Relaxed structures: MnCuZn6

In MnCuZn6, one Mn atom in 4 was replaced by Cr or Fe. All runs used one cell of 32 atoms, in which the atoms and the lattice relaxed.

MnCuZn6 (P4/mmm), spin-polarized, relaxed in r2SCAN:
{"group": "P4/mmm", "cell": {"a": 3.924, "c": 7.027}, "sites": [["Cu", "1b", 0, 0, 0.5], ["Mn", "1a", 0, 0, 0], ["Zn", "1c", 0.5, 0.5, 0], ["Zn", "1d", 0.5, 0.5, 0.5], ["Zn", "4i", 0, 0.5, 0.2568]]}

MnCuZn6 (P4/mmm), spin-polarized, relaxed in PBEsol:
{"group": "P4/mmm", "cell": {"a": 3.846, "c": 7.091}, "sites": [["Cu", "1b", 0, 0, 0.5], ["Mn", "1a", 0, 0, 0], ["Zn", "1c", 0.5, 0.5, 0], ["Zn", "1d", 0.5, 0.5, 0.5], ["Zn", "4i", 0, 0.5, 0.2523]]}

Cr substituting for Mn in MnCuZn6 (P4/mmm), 1 in 4, spin-polarized, relaxed in r2SCAN:
{"group": "I4/mmm", "cell": {"a": 7.841, "c": 14.143}, "sites": [["Cr", "2a", 0, 0, 0], ["Cu", "4d", 0, 0.5, 0.25], ["Cu", "4e", 0, 0, 0.2477], ["Mn", "2b", 0, 0, 0.5], ["Mn", "4c", 0, 0.5, 0], ["Zn", "8f", 0.25, 0.25, 0.25], ["Zn", "8h", 0.2493, 0.2493, 0.5], ["Zn", "16n", 0, 0.2483, 0.371], ["Zn", "16n", 0, 0.252, 0.1288]]}

Cr substituting for Mn in MnCuZn6 (P4/mmm), 1 in 4, spin-polarized, relaxed in PBEsol:
{"group": "I4/mmm", "cell": {"a": 7.692, "c": 14.239}, "sites": [["Cr", "2a", 0, 0, 0], ["Cu", "4d", 0, 0.5, 0.25], ["Cu", "4e", 0, 0, 0.2484], ["Mn", "2b", 0, 0, 0.5], ["Mn", "4c", 0, 0.5, 0], ["Zn", "8f", 0.25, 0.25, 0.25], ["Zn", "8h", 0.2492, 0.2492, 0.5], ["Zn", "16n", 0, 0.2489, 0.3735], ["Zn", "16n", 0, 0.2518, 0.1262]]}

Fe substituting for Mn in MnCuZn6 (P4/mmm), 1 in 4, spin-polarized, relaxed in r2SCAN:
{"group": "I4/mmm", "cell": {"a": 7.817, "c": 14.061}, "sites": [["Cu", "4d", 0, 0.5, 0.25], ["Cu", "4e", 0, 0, 0.2506], ["Fe", "2a", 0, 0, 0], ["Mn", "2b", 0, 0, 0.5], ["Mn", "4c", 0, 0.5, 0], ["Zn", "8f", 0.25, 0.25, 0.25], ["Zn", "8h", 0.2486, 0.2486, 0], ["Zn", "16n", 0, 0.2473, 0.1269], ["Zn", "16n", 0, 0.2506, 0.372]]}

Fe substituting for Mn in MnCuZn6 (P4/mmm), 1 in 4, spin-polarized, relaxed in PBEsol (doubtful: it relaxed to a cell whose proportions differ from the given one's by over 8%):
{"group": "I4/mmm", "cell": {"a": 7.539, "c": 14.678}, "sites": [["Cu", "4d", 0, 0.5, 0.25], ["Cu", "4e", 0, 0, 0.2509], ["Fe", "2a", 0, 0, 0], ["Mn", "2b", 0, 0, 0.5], ["Mn", "4c", 0, 0.5, 0], ["Zn", "8f", 0.25, 0.25, 0.25], ["Zn", "8h", 0.2486, 0.2486, 0], ["Zn", "16n", 0, 0.2479, 0.1253], ["Zn", "16n", 0, 0.2503, 0.3744]]}
